Orthorhombic HfTi5CuTe2 from first principles

This crystal was derived from Zr6CuTe2 (P-62m) by replacing Zr by Hf, then replacing 83.3% of the Hf by Ti in an ordered pattern.

r2SCAN: meta-GGA DFT (our DFT code), gave the structure
HSE06: hybrid DFT (our DFT code), relaxed for itself
PBEsol: plane-wave DFT (our DFT code), relaxed for itself
PET-OMAD-S: machine-learned potential, relaxed for itself

Computing times, on virtual CPUs of a shared AMD EPYC server
Method | k-points | One run
r2SCAN (our DFT code) | 5×5×8 | 97 s on 1 CPU
r2SCAN (GPAW) | 5×5×8 | not given
PBEsol (our DFT code) | 5×5×8 | 63 s on 1 CPU
r2SCAN+SOC (our DFT code) | 5×5×8 | 2.1 min on 2 CPUs
HSE06 (our DFT code) | 5×5×8 | 1.7 min on 6 CPUs
PET-OMAD-S | n/a | under 1 s on 1 CPU
One run is the wall time to compute the 9-atom cell from scratch, at fixed geometry with those k-points, plus any analysis of its bands, orbitals and charges, which differs between methods.

HSE06 tends to make a metal's bands too wide and its moments too large, so a GGA is often nearer to measurement. The density of states is a broadened average over interpolated bands, and can be 20% or more from the value at the Fermi level itself.

The crystal is orthorhombic (Amm2). Its primitive cell in extended XYZ format, in Å:
9
Lattice="7.2399 0 0 -3.62 6.2355 0 0 0 3.6293" pbc="T T T"
Cu 0.09 0 0
Ti 2.894 0 0
Ti 2.15 3.727 0
Ti 5.77 2.508 0
Ti 0.876 1.487 1.815
Ti -2.744 4.749 1.815
Hf 5.519 0 1.815
Te -0.037 4.12 1.815
Te 3.583 2.116 1.815

At 0 K, PET-OMAD-S finds no imaginary vibration in a supercell of 18 atoms. Its r2SCAN energy of mixing from Hf6CuTe2 and Ti6CuTe2 in the P-62m structure is +23 meV/atom.

Property | r2SCAN | HSE06 | PBEsol | PET-OMAD-S
Formation energy (eV/atom) | −0.394 | −0.382 | −0.390 | −0.405
Volume per atom (Å³) | 18.20 | 18.02 | 17.72 | 17.71
Bulk modulus (GPa) | n/a | n/a | n/a | 120
Density of states within 0.4 eV of E_F (states/eV per atom) | 0.72 | 0.44 | 0.85 | n/a

It has no band gap in r2SCAN, and the states at the Fermi level are mainly Ti d. It has none in HSE06 either.